Computed properties of AgAuS (Fddd)

This crystal was modelled from AgAuTe (Fddd; itself made from LiAuS by substitution) by replacing Te by S.

Structure relaxed by PBEsol in the program VASP.

Computing times, on virtual CPUs of a shared server
Method | k-points | One run
PBEsol (VASP) | 6×6×6 | 3.5 min on 2 CPUs
One run is the wall time to compute the 12-atom cell from scratch, at fixed geometry with those k-points, plus any analysis of its bands, orbitals and charges, which differs between methods.

A machine-learned potential finds that this structure, once disturbed, distorts and gains at least 6 meV per atom. The formation energy's elemental references include the S8 molecule.

The crystal is orthorhombic (Fddd). Its primitive cell in POSCAR format:
AgAuS
1.0
0 4.994 5.0696
4.7747 0 5.0696
4.7747 4.994 0
Ag S Au
4 4 4
Direct
0.1533 0.1533 0.8467
0.8467 0.8467 0.1533
0.0967 0.0967 0.4033
0.4033 0.4033 0.0967
0.0287 0.4713 0.4713
0.7787 0.2213 0.2213
0.4713 0.0287 0.0287
0.2213 0.7787 0.7787
0.625 0.625 0.625
0.125 0.625 0.625
0.625 0.625 0.125
0.625 0.125 0.625

Property | PBEsol
Band gap (eV) | 0.11
Formation energy (eV/atom) | −0.014
Volume per atom (Å³) | 20.15

The machine-learned potential PET-OMAD-S has no result, as it relaxes the crystal to another structure.